Relaxed structures: Si4GeSn3

Biaxial strain was applied to Si4GeSn3 in the (001) plane. Positive strain is tensile. Indices refer to the conventional cell of the ordered crystal (P2). On the tetragonal axes of the simpler crystal in which Ge and Sn aren't told apart, (001) is of the type {100}. The atoms and the rest of the lattice relaxed, so that the only stress is the imposed one.

Si4GeSn3 (P2), -1% biaxial strain in the (001) plane, relaxed in r2SCAN:
{"group": "P2", "cell": {"a": 5.808, "b": 5.863, "c": 5.926, "beta": 90.37}, "sites": [["Ge", "1a", 0, 0.0221, 0], ["Si", "1b", 0, 0.4753, 0.5], ["Si", "1d", 0.5, 0.024, 0.5], ["Si", "2e", 0.2409, 0.2426, 0.2641], ["Sn", "1c", 0.5, 0.4755, 0], ["Sn", "2e", 0.2427, 0.7589, 0.7371]]}

Si4GeSn3 (P2), -1% biaxial strain in the (001) plane, relaxed in PBE:
{"group": "P2", "cell": {"a": 5.856, "b": 5.917, "c": 5.983, "beta": 90.37}, "sites": [["Ge", "1a", 0, 0.0227, 0], ["Si", "1b", 0, 0.4744, 0.5], ["Si", "1d", 0.5, 0.0248, 0.5], ["Si", "2e", 0.2411, 0.2428, 0.2652], ["Sn", "1c", 0.5, 0.4747, 0], ["Sn", "2e", 0.2428, 0.7589, 0.7364]]}

Si4GeSn3 (P2), -2% biaxial strain in the (001) plane, relaxed in r2SCAN:
{"group": "P2", "cell": {"a": 5.749, "b": 5.804, "c": 5.974, "beta": 90.37}, "sites": [["Ge", "1a", 0, 0.0223, 0], ["Si", "1b", 0, 0.475, 0.5], ["Si", "1d", 0.5, 0.0243, 0.5], ["Si", "2e", 0.2408, 0.2426, 0.2641], ["Sn", "1c", 0.5, 0.4752, 0], ["Sn", "2e", 0.2427, 0.759, 0.737]]}

Si4GeSn3 (P2), -2% biaxial strain in the (001) plane, relaxed in PBE:
{"group": "P2", "cell": {"a": 5.797, "b": 5.858, "c": 6.031, "beta": 90.36}, "sites": [["Ge", "1a", 0, 0.023, 0], ["Si", "1b", 0, 0.4742, 0.5], ["Si", "1d", 0.5, 0.0251, 0.5], ["Si", "2e", 0.241, 0.2427, 0.2652], ["Sn", "1c", 0.5, 0.4745, 0], ["Sn", "2e", 0.2428, 0.7589, 0.7363]]}

Si4GeSn3 (P2), -3% biaxial strain in the (001) plane, relaxed in r2SCAN:
{"group": "P2", "cell": {"a": 5.691, "b": 5.744, "c": 6.022, "beta": 90.37}, "sites": [["Ge", "1a", 0, 0.0225, 0], ["Si", "1b", 0, 0.4747, 0.5], ["Si", "1d", 0.5, 0.0247, 0.5], ["Si", "2e", 0.2407, 0.2425, 0.2641], ["Sn", "1c", 0.5, 0.4749, 0], ["Sn", "2e", 0.2426, 0.7591, 0.7369]]}

Si4GeSn3 (P2), -3% biaxial strain in the (001) plane, relaxed in PBE:
{"group": "P2", "cell": {"a": 5.738, "b": 5.798, "c": 6.08, "beta": 90.36}, "sites": [["Ge", "1a", 0, 0.0232, 0], ["Si", "1b", 0, 0.4739, 0.5], ["Si", "1d", 0.5, 0.0255, 0.5], ["Si", "2e", 0.2409, 0.2426, 0.2652], ["Sn", "1c", 0.5, 0.4742, 0], ["Sn", "2e", 0.2427, 0.759, 0.7361]]}

Si4GeSn3 (P2), -3% biaxial strain in the (001) plane, other dimensions held, relaxed in r2SCAN:
{"group": "P2", "cell": {"a": 5.691, "b": 5.744, "c": 5.878, "beta": 90.35}, "sites": [["Ge", "1a", 0, 0.0227, 0], ["Si", "1b", 0, 0.4748, 0.5], ["Si", "1d", 0.5, 0.0251, 0.5], ["Si", "2e", 0.2403, 0.2422, 0.2641], ["Sn", "1c", 0.5, 0.4745, 0], ["Sn", "2e", 0.2426, 0.7592, 0.7367]]}

Si4GeSn3 (P2), -3% biaxial strain in the (001) plane, other dimensions held, relaxed in PBE:
{"group": "P2", "cell": {"a": 5.738, "b": 5.798, "c": 5.934, "beta": 90.36}, "sites": [["Ge", "1a", 0, 0.0234, 0], ["Si", "1b", 0, 0.474, 0.5], ["Si", "1d", 0.5, 0.0258, 0.5], ["Si", "2e", 0.2405, 0.2424, 0.2652], ["Sn", "1c", 0.5, 0.4737, 0], ["Sn", "2e", 0.2427, 0.7592, 0.736]]}
